Monoclinic Ga6Al2In4As3Sb9 from first principles

This crystal was modelled from Ga2Al2AsSb3 (R3m; itself made from GaSb by substitution) by replacing 66.7% of the Al by In in an ordered pattern.

The geometry is from r2SCAN (our DFT code, 500 eV cutoff) under symmetry constraints. Single-point runs followed with the hybrid PBE0 (VASP). Values from PBEsol (our DFT code) follow a separate relaxation.

Computing times, on virtual CPUs of a shared Intel Xeon (Granite Rapids) server
Method | k-points | One run
r2SCAN (our DFT code) | 4×4×2 | 2.2 min on 8 CPUs
r2SCAN (VASP) | 4×4×2 | not given
PBEsol (our DFT code) | 4×4×2 | 3.1 min on 4 CPUs
revTPSS (VASP) | 4×4×2 | not given
PBE0 (VASP) | 2×2×1 | not given
One run is the wall time to compute the 24-atom cell from scratch, at fixed geometry with those k-points, plus any analysis of its bands, orbitals and charges, which differs between methods.

The crystal is monoclinic, Cm (No. 8), with a = 7.546 Å, b = 13.072 Å, c = 14.477 Å, β = 100.0°. Its sites are In 4b (0.413, 0.1673, 0.7403), 4b (0.418, 0.3323, 0.2546); Al 2a (0.912, 0, 0.7376), 2a (0.418, 0, 0.2536); Ga 2a (0.667, 0, 0.9967), 4b (0.165, 0.1639, 0.9962), 4b (0.171, 0.3362, 0.5106), 2a (0.169, 0, 0.5107); As 4b (0.235, 0.3418, 0.6832), 2a (0.214, 0, 0.6837); Sb 4b (0.480, 0.1675, 0.9383), 2a (0.975, 0, 0.9283), 2a (0.479, 0, 0.4432), 4b (0.485, 0.3321, 0.4517), 4b (0.233, 0.1591, 0.1817), 2a (0.715, 0, 0.1828).

Property | Method and value
Band gap (eV) | r2SCAN gives 0.19, PBE0 gives 1.22, PBEsol gives 0.00
Formation energy (eV/atom) | r2SCAN gives −0.276, PBEsol gives −0.134
Volume per atom (Å³) | r2SCAN gives 29.30, PBEsol gives 28.99

The r2SCAN gap is so narrow that the bands may be crossed or inverted.

At 0 K, the machine-learned potential PET-OMat-S finds no imaginary vibration at the zone centre.